Relaxed structures: In2Al2N3As

In In2Al2N3As, a fraction x of the Al atoms was replaced by Ga. Every composition used one cell of 8 atoms with 2 of these sites, and the atoms and the lattice relaxed.

In2Al2N3As (Pm), relaxed in HSE12s (our DFT code):
{"group": "Pm", "cell": {"a": 5.86, "b": 3.356, "c": 6.144, "beta": 92.93}, "sites": [["Al", "1b", 0.5664, 0.5, 0.8364], ["Al", "1b", 0.9665, 0.5, 0.1997], ["As", "1b", 0.1629, 0.5, 0.8734], ["In", "1a", 0.4759, 0, 0.3187], ["In", "1a", 0.9689, 0, 0.6303], ["N", "1a", 0.086, 0, 0.3111], ["N", "1a", 0.6095, 0, 0.6786], ["N", "1b", 0.6438, 0.5, 0.1519]]}

In2Al2N3As (Pm), relaxed in LDA (CP2K):
{"group": "Pm", "cell": {"a": 5.869, "b": 3.325, "c": 6.126, "beta": 93.24}, "sites": [["Al", "1b", 0.5665, 0.5, 0.8356], ["Al", "1b", 0.9656, 0.5, 0.2005], ["As", "1b", 0.1654, 0.5, 0.8774], ["In", "1a", 0.4747, 0, 0.3182], ["In", "1a", 0.9682, 0, 0.6301], ["N", "1a", 0.0858, 0, 0.3099], ["N", "1a", 0.6085, 0, 0.6791], ["N", "1b", 0.6453, 0.5, 0.1492]]}

In2AlGaN3As (Pm), relaxed in r2SCAN (our DFT code):
{"group": "Pm", "cell": {"a": 5.885, "b": 3.399, "c": 6.241, "beta": 92.98}, "sites": [["Al", "1b", 0.9688, 0.5, 0.2016], ["As", "1b", 0.1577, 0.5, 0.8735], ["Ga", "1b", 0.5583, 0.5, 0.8365], ["In", "1a", 0.4781, 0, 0.3197], ["In", "1a", 0.9717, 0, 0.6287], ["N", "1a", 0.0877, 0, 0.3099], ["N", "1a", 0.6113, 0, 0.6707], ["N", "1b", 0.6464, 0.5, 0.1595]]}

In2AlGaN3As (Pm), relaxed in PBEsol (our DFT code):
{"group": "Pm", "cell": {"a": 5.882, "b": 3.385, "c": 6.226, "beta": 93.22}, "sites": [["Al", "1b", 0.9676, 0.5, 0.2034], ["As", "1b", 0.1594, 0.5, 0.8759], ["Ga", "1b", 0.5605, 0.5, 0.8354], ["In", "1a", 0.4766, 0, 0.3187], ["In", "1a", 0.9712, 0, 0.6282], ["N", "1a", 0.089, 0, 0.31], ["N", "1a", 0.6108, 0, 0.6691], ["N", "1b", 0.6448, 0.5, 0.1594]]}

In2AlGaN3As (Pm), relaxed in r2SCAN+SOC (our DFT code):
{"group": "Pm", "cell": {"a": 5.884, "b": 3.399, "c": 6.239, "beta": 92.97}, "sites": [["Al", "1b", 0.9688, 0.5, 0.2016], ["As", "1b", 0.1577, 0.5, 0.8735], ["Ga", "1b", 0.5583, 0.5, 0.8364], ["In", "1a", 0.4781, 0, 0.3197], ["In", "1a", 0.9718, 0, 0.6287], ["N", "1a", 0.0877, 0, 0.3099], ["N", "1a", 0.6114, 0, 0.6706], ["N", "1b", 0.6463, 0.5, 0.1595]]}

In2AlGaN3As (Pm), relaxed in HSE06 (our DFT code):
{"group": "Pm", "cell": {"a": 5.863, "b": 3.403, "c": 6.228, "beta": 93.0}, "sites": [["Al", "1b", 0.9684, 0.5, 0.2025], ["As", "1b", 0.1568, 0.5, 0.8738], ["Ga", "1b", 0.5594, 0.5, 0.8353], ["In", "1a", 0.478, 0, 0.3192], ["In", "1a", 0.9724, 0, 0.6289], ["N", "1a", 0.0888, 0, 0.3109], ["N", "1a", 0.6115, 0, 0.6689], ["N", "1b", 0.6447, 0.5, 0.1606]]}

In2AlGaN3As (Pm), relaxed in HSE12s (our DFT code):
{"group": "Pm", "cell": {"a": 5.842, "b": 3.393, "c": 6.208, "beta": 93.01}, "sites": [["Al", "1b", 0.9683, 0.5, 0.2025], ["As", "1b", 0.1567, 0.5, 0.8736], ["Ga", "1b", 0.5597, 0.5, 0.8353], ["In", "1a", 0.478, 0, 0.3192], ["In", "1a", 0.9724, 0, 0.6287], ["N", "1a", 0.0888, 0, 0.311], ["N", "1a", 0.6116, 0, 0.669], ["N", "1b", 0.6446, 0.5, 0.1607]]}

In2AlGaN3As (Pm), relaxed in LDA (CP2K):
{"group": "Pm", "cell": {"a": 5.851, "b": 3.358, "c": 6.199, "beta": 93.24}, "sites": [["Al", "1b", 0.9673, 0.5, 0.2032], ["As", "1b", 0.1592, 0.5, 0.877], ["Ga", "1b", 0.5598, 0.5, 0.8356], ["In", "1a", 0.4766, 0, 0.319], ["In", "1a", 0.9718, 0, 0.6279], ["N", "1a", 0.0886, 0, 0.3093], ["N", "1a", 0.6111, 0, 0.6691], ["N", "1b", 0.6457, 0.5, 0.1588]]}

In2Ga2N3As (Pm), relaxed in r2SCAN (our DFT code):
{"group": "Pm", "cell": {"a": 5.927, "b": 3.431, "c": 6.247, "beta": 92.05}, "sites": [["As", "1b", 0.1573, 0.5, 0.8681], ["Ga", "1b", 0.5572, 0.5, 0.8373], ["Ga", "1b", 0.9701, 0.5, 0.1955], ["In", "1a", 0.4782, 0, 0.3227], ["In", "1a", 0.9702, 0, 0.6299], ["N", "1a", 0.0964, 0, 0.3166], ["N", "1a", 0.6119, 0, 0.6723], ["N", "1b", 0.6387, 0.5, 0.1575]]}

In2Ga2N3As (Pm), relaxed in r2SCAN+SOC (our DFT code):
{"group": "Pm", "cell": {"a": 5.926, "b": 3.431, "c": 6.245, "beta": 92.05}, "sites": [["As", "1b", 0.1572, 0.5, 0.868], ["Ga", "1b", 0.5572, 0.5, 0.8373], ["Ga", "1b", 0.9702, 0.5, 0.1956], ["In", "1a", 0.4782, 0, 0.3228], ["In", "1a", 0.9702, 0, 0.63], ["N", "1a", 0.0965, 0, 0.3166], ["N", "1a", 0.6119, 0, 0.6723], ["N", "1b", 0.6387, 0.5, 0.1575]]}

In2Ga2N3As (Pm), relaxed in HSE06 (our DFT code):
{"group": "Pm", "cell": {"a": 5.908, "b": 3.436, "c": 6.236, "beta": 92.04}, "sites": [["As", "1b", 0.1565, 0.5, 0.8678], ["Ga", "1b", 0.5581, 0.5, 0.8363], ["Ga", "1b", 0.9698, 0.5, 0.1966], ["In", "1a", 0.4781, 0, 0.3223], ["In", "1a", 0.9709, 0, 0.6303], ["N", "1a", 0.097, 0, 0.3175], ["N", "1a", 0.6123, 0, 0.6707], ["N", "1b", 0.6373, 0.5, 0.1585]]}

In2Ga2N3As (Pm), relaxed in HSE12s (our DFT code):
{"group": "Pm", "cell": {"a": 5.888, "b": 3.425, "c": 6.216, "beta": 92.06}, "sites": [["As", "1b", 0.1564, 0.5, 0.8676], ["Ga", "1b", 0.5584, 0.5, 0.8364], ["Ga", "1b", 0.9698, 0.5, 0.1967], ["In", "1a", 0.4781, 0, 0.3223], ["In", "1a", 0.9707, 0, 0.63], ["N", "1a", 0.097, 0, 0.3175], ["N", "1a", 0.6124, 0, 0.6707], ["N", "1b", 0.6373, 0.5, 0.1588]]}

In2Ga2N3As (Pm), relaxed in LDA (CP2K):
{"group": "Pm", "cell": {"a": 5.898, "b": 3.389, "c": 6.214, "beta": 92.18}, "sites": [["As", "1b", 0.1587, 0.5, 0.8707], ["Ga", "1b", 0.5587, 0.5, 0.8365], ["Ga", "1b", 0.9687, 0.5, 0.1965], ["In", "1a", 0.4772, 0, 0.3227], ["In", "1a", 0.9701, 0, 0.6295], ["N", "1a", 0.0972, 0, 0.3166], ["N", "1a", 0.6117, 0, 0.6709], ["N", "1b", 0.6377, 0.5, 0.1566]]}
